Relaxed structures: CdHgSTe

Films of CdHgSTe with (11-20) faces were cut to different thicknesses. Each has the bulk's composition, and bare surfaces. Indices refer to the conventional cell of the ordered crystal (P3m1). The in-plane lattice was held at the bulk's, and all atoms relaxed.

CdHgSTe (P3m1), relaxed in LDA (GPAW):
{"group": "P3m1", "cell": {"a": 4.311, "c": 7.071}, "sites": [["Cd", "1a", 0, 0, 0.525], ["Hg", "1c", "2/3", "1/3", 0.9786], ["S", "1a", 0, 0, 0.8758], ["Te", "1c", "2/3", "1/3", 0.3706]]}

The (11-20) surface of CdHgSTe (P3m1), 4.3 Å film, relaxed in LDA (GPAW):
8
Lattice="7.0716 0 0 0 7.466 0 0 0 15.1634" pbc="T T F"
Te 4.533 1.103 6.061
S 1.054 6.332 6.559
Hg 6.978 1.003 7.192
Cd 3.347 6.494 7.351
Cd 3.347 2.761 7.812
Hg 6.978 4.736 7.972
S 1.054 2.599 8.604
Te 4.533 4.836 9.102

The (11-20) surface of CdHgSTe (P3m1), 6.5 Å film, relaxed in LDA (GPAW):
12
Lattice="7.0716 0 0 0 7.466 0 0 0 17.3267" pbc="T T F"
Te 4.455 1.525 6.207
S 0.986 6.127 6.55
Cd 3.313 6.673 6.935
Hg 6.898 0.758 7.001
S 0.969 2.399 8.663
Cd 3.487 2.387 8.663
Hg 0.338 4.88 8.663
Te 4.563 4.964 8.663
Hg 6.898 0.758 10.326
Cd 3.313 6.673 10.391
S 0.986 6.127 10.776
Te 4.455 1.525 11.12

The (11-20) surface of CdHgSTe (P3m1), 8.7 Å film, relaxed in LDA (GPAW):
16
Lattice="7.0716 0 0 0 7.466 0 0 0 19.4901" pbc="T T F"
Te 4.463 1.397 6.047
S 0.962 6.226 6.661
Hg 6.864 0.877 7.131
Cd 3.303 6.674 7.094
Cd 3.458 2.396 8.398
Hg 0.23 4.907 8.639
S 0.971 2.458 8.697
Te 4.499 4.929 8.788
Te 4.499 1.196 10.702
S 0.971 6.191 10.794
Hg 0.23 1.174 10.851
Cd 3.458 6.129 11.092
Cd 3.303 2.941 12.396
Hg 6.864 4.61 12.359
S 0.962 2.493 12.829
Te 4.463 5.129 13.443
